Mn3B (I-42m)

Mn3B was modelled from Fe3B (I-4) by replacing Fe by Mn.

How was it computed?
Structure relaxed by PBEsol in a DFT program. Also run on that structure: the hybrid HSE06. Relaxed separately: the machine-learned potential MACE-MPA-0 and r2SCAN.

Computing times, on virtual CPUs of a shared AMD EPYC server
Method | k-points | One run
PBEsol | 8×8×8 | 81 s on 1 CPU
r2SCAN | 8×8×8 | 80 s on 1 CPU
HSE06 | 8×8×8 | 2.1 min on 16 CPUs
MACE-MPA-0 | n/a | under 1 s on 1 CPU
One run is the wall time to compute the 16-atom cell from scratch, at fixed geometry with those k-points, plus any analysis of its bands, orbitals and charges, which differs between methods.

A machine-learned potential finds that this structure, once disturbed, distorts and gains at least 30 meV per atom. The properties listed below are for a state with no moment on Mn. The formation energy's elemental references include antiferromagnetic fcc Mn. HSE06 tends to make a metal's bands too wide and its moments too large, so a GGA is often nearer to measurement. The density of states is a broadened average over interpolated bands, and can be 20% or more from the value at the Fermi level itself.

Where are the atoms?
The crystal is tetragonal, I-42m (No. 121), with a = 8.338 Å, c = 4.158 Å. Its sites are B 8g (0.208, 1/2, 0); Mn 8f (0, 0.356, 0), 8i (0.095, 0.095, 0.236), 8i (0.300, 0.300, 0.231).

What is known of its stability?
At 0 K, MACE-MPA-0 finds it unstable, with imaginary vibration at the zone centre (down to 76i cm⁻¹).

What does the calculation predict?
Property | PBEsol | HSE06 | MACE-MPA-0 | r2SCAN
Formation energy (eV/atom) | −0.358 | n/a | −0.341 | 0.033
Volume per atom (Å³) | 9.03 | n/a | 9.40 | 9.10
Bulk modulus (GPa) | n/a | n/a | 224 | n/a
Density of states within 0.4 eV of E_F (states/eV per atom) | 1.16 | 0.77 | n/a | 1.12

It has no band gap in PBEsol, and the states at the Fermi level are mainly Mn d. It has none in HSE06 either.